Relaxed structures: GeO2

In GeO2, a fraction x of the Ge atoms was replaced by Si. Every composition used one cell of 12 atoms with 4 of these sites, and the atoms and the lattice relaxed.

SiGeO4 (Pnc2), relaxed in r2SCAN+D3(BJ)-ATM:
{"group": "Pnc2", "cell": {"a": 4.625, "b": 4.186, "c": 5.168}, "sites": [["Ge", "2b", 0.5, 0, 0.8412], ["O", "4c", 0.1594, 0.739, 0.3853], ["O", "4c", 0.3182, 0.2223, 0.1174], ["Si", "2a", 0, 0, 0.1535]]}

SiO2 (Pbcn), relaxed in r2SCAN+D3(BJ)-ATM:
{"group": "Pbcn", "cell": {"a": 4.064, "b": 5.022, "c": 4.477}, "sites": [["O", "8d", 0.2314, 0.1179, 0.0804], ["Si", "4c", 0, 0.1519, 0.75]]}
